Relaxed structures: NiB

Films of NiB with (001) faces were cut to different thicknesses. Each has the bulk's composition, and bare surfaces. The in-plane lattice was held at the bulk's, and all atoms relaxed.

The (001) surface of NiB (Cmcm), 5.9 Å film, relaxed in r2SCAN (VASP):
8
Lattice="3.9353 -0.012 0 -1.0726 2.7123 0 0 0 17.4543" pbc="T T F"
B 0.002 1.569 6.559
Ni 1.934 2.333 6.619
Ni 1.021 0.404 7.936
B 2.934 1.16 7.977
B -0.071 1.54 9.477
Ni 1.841 2.296 9.518
Ni 0.928 0.367 10.836
B 2.86 1.131 10.895

The (001) surface of NiB (Cmcm), 7.4 Å film, relaxed in r2SCAN (VASP):
10
Lattice="3.9353 -0.012 0 -1.0726 2.7123 0 0 0 18.9391" pbc="T T F"
B -0.033 1.555 6.561
Ni 1.892 2.316 6.622
Ni 0.986 0.39 7.961
B 2.905 1.149 7.981
B -0.096 1.53 9.47
Ni 1.839 2.295 9.47
Ni 0.986 0.39 10.978
B 2.905 1.149 10.958
Ni 1.892 2.316 12.317
B -0.033 1.555 12.378

The (001) surface of NiB (Cmcm), 8.9 Å film, relaxed in r2SCAN (VASP):
12
Lattice="3.9353 -0.012 0 -1.0726 2.7123 0 0 0 20.4239" pbc="T T F"
B 0.014 1.574 6.563
Ni 1.94 2.335 6.627
Ni 1.031 0.408 7.953
B 2.951 1.167 7.984
B -0.069 1.541 9.473
Ni 1.87 2.308 9.49
Ni 0.992 0.392 10.934
B 2.931 1.159 10.951
B -0.088 1.533 12.439
Ni 1.831 2.292 12.471
Ni 0.923 0.365 13.797
B 2.849 1.127 13.861

The (001) surface of NiB (Cmcm), 10.4 Å film, relaxed in r2SCAN (VASP):
14
Lattice="3.9353 -0.012 0 -1.0726 2.7123 0 0 0 21.9086" pbc="T T F"
B -0.023 1.559 6.557
Ni 1.904 2.321 6.622
Ni 0.997 0.394 7.954
B 2.918 1.154 7.982
B -0.096 1.53 9.471
Ni 1.842 2.297 9.484
Ni 0.968 0.383 10.954
B 2.915 1.153 10.954
B -0.096 1.53 12.437
Ni 1.842 2.297 12.425
B 2.918 1.154 13.927
Ni 0.997 0.394 13.955
Ni 1.904 2.321 15.286
B -0.023 1.559 15.352
